Relaxed structures: Ti3Ni4Ge2Si2

Biaxial strain was applied to Ti3Ni4Ge2Si2 in the (001) plane. Positive strain is tensile. Indices refer to the conventional cell of the ordered crystal (Immm). The atoms and the rest of the lattice relaxed, so that the only stress is the imposed one.

Ti3Ni4Ge2Si2 (Immm), relaxed in PBEsol (GPAW):
{"group": "Immm", "cell": {"a": 3.716, "b": 6.315, "c": 12.249}, "sites": [["Ge", "4h", 0, 0.2011, 0.5], ["Ni", "8l", 0, 0.3007, 0.3189], ["Si", "4i", 0, 0, 0.2141], ["Ti", "2a", 0, 0, 0], ["Ti", "4j", 0, 0.5, 0.1257]]}

Ti3Ni4Ge2Si2 (Immm), -2% biaxial strain in the (001) plane, relaxed in r2SCAN (VASP):
{"group": "Immm", "cell": {"a": 3.656, "b": 6.207, "c": 12.445}, "sites": [["Ge", "4h", 0, 0.201, 0.5], ["Ni", "8l", 0, 0.2984, 0.32], ["Si", "4i", 0, 0, 0.2133], ["Ti", "2a", 0, 0, 0], ["Ti", "4j", 0, 0.5, 0.1271]]}

Ti3Ni4Ge2Si2 (Immm), -2% biaxial strain in the (001) plane, relaxed in PBEsol (GPAW):
{"group": "Immm", "cell": {"a": 3.642, "b": 6.189, "c": 12.402}, "sites": [["Ge", "4h", 0, 0.2017, 0.5], ["Ni", "8l", 0, 0.2986, 0.3204], ["Si", "4i", 0, 0, 0.2136], ["Ti", "2a", 0, 0, 0], ["Ti", "4j", 0, 0.5, 0.1262]]}

Ti3Ni4Ge2Si2 (Immm), -1% biaxial strain in the (001) plane, relaxed in r2SCAN (VASP):
{"group": "Immm", "cell": {"a": 3.693, "b": 6.27, "c": 12.364}, "sites": [["Ge", "4h", 0, 0.2008, 0.5], ["Ni", "8l", 0, 0.2993, 0.3193], ["Si", "4i", 0, 0, 0.2134], ["Ti", "2a", 0, 0, 0], ["Ti", "4j", 0, 0.5, 0.1268]]}

Ti3Ni4Ge2Si2 (Immm), -1% biaxial strain in the (001) plane, relaxed in PBEsol (GPAW):
{"group": "Immm", "cell": {"a": 3.679, "b": 6.252, "c": 12.322}, "sites": [["Ge", "4h", 0, 0.2015, 0.5], ["Ni", "8l", 0, 0.2996, 0.3196], ["Si", "4i", 0, 0, 0.2138], ["Ti", "2a", 0, 0, 0], ["Ti", "4j", 0, 0.5, 0.1259]]}

Ti3Ni4Ge2Si2 (Immm), +1% biaxial strain in the (001) plane, relaxed in r2SCAN (VASP):
{"group": "Immm", "cell": {"a": 3.767, "b": 6.397, "c": 12.223}, "sites": [["Ge", "4h", 0, 0.2001, 0.5], ["Ni", "8l", 0, 0.3012, 0.3179], ["Si", "4i", 0, 0, 0.214], ["Ti", "2a", 0, 0, 0], ["Ti", "4j", 0, 0.5, 0.1262]]}

Ti3Ni4Ge2Si2 (Immm), +1% biaxial strain in the (001) plane, relaxed in PBEsol (GPAW):
{"group": "Immm", "cell": {"a": 3.754, "b": 6.378, "c": 12.179}, "sites": [["Ge", "4h", 0, 0.2007, 0.5], ["Ni", "8l", 0, 0.3017, 0.3183], ["Si", "4i", 0, 0, 0.2145], ["Ti", "2a", 0, 0, 0], ["Ti", "4j", 0, 0.5, 0.1254]]}

Ti3Ni4Ge2Si2 (Immm), +2% biaxial strain in the (001) plane, relaxed in r2SCAN (VASP):
{"group": "Immm", "cell": {"a": 3.805, "b": 6.46, "c": 12.159}, "sites": [["Ge", "4h", 0, 0.1997, 0.5], ["Ni", "8l", 0, 0.3021, 0.3174], ["Si", "4i", 0, 0, 0.2144], ["Ti", "2a", 0, 0, 0], ["Ti", "4j", 0, 0.5, 0.1259]]}

Ti3Ni4Ge2Si2 (Immm), +2% biaxial strain in the (001) plane, relaxed in PBEsol (GPAW):
{"group": "Immm", "cell": {"a": 3.791, "b": 6.441, "c": 12.113}, "sites": [["Ge", "4h", 0, 0.2002, 0.5], ["Ni", "8l", 0, 0.3026, 0.3177], ["Si", "4i", 0, 0, 0.215], ["Ti", "2a", 0, 0, 0], ["Ti", "4j", 0, 0.5, 0.1251]]}

Ti3Ni4Ge2Si2 (Immm), +2% biaxial strain in the (001) plane, other dimensions held, relaxed in r2SCAN (VASP):
{"group": "Immm", "cell": {"a": 3.805, "b": 6.46, "c": 12.291}, "sites": [["Ge", "4h", 0, 0.2, 0.5], ["Ni", "8l", 0, 0.3014, 0.3175], ["Si", "4i", 0, 0, 0.2143], ["Ti", "2a", 0, 0, 0], ["Ti", "4j", 0, 0.5, 0.1265]]}

Ti3Ni4Ge2Si2 (Immm), +2% biaxial strain in the (001) plane, other dimensions held, relaxed in PBEsol (GPAW):
{"group": "Immm", "cell": {"a": 3.791, "b": 6.441, "c": 12.249}, "sites": [["Ge", "4h", 0, 0.2005, 0.5], ["Ni", "8l", 0, 0.302, 0.3179], ["Si", "4i", 0, 0, 0.2148], ["Ti", "2a", 0, 0, 0], ["Ti", "4j", 0, 0.5, 0.1256]]}
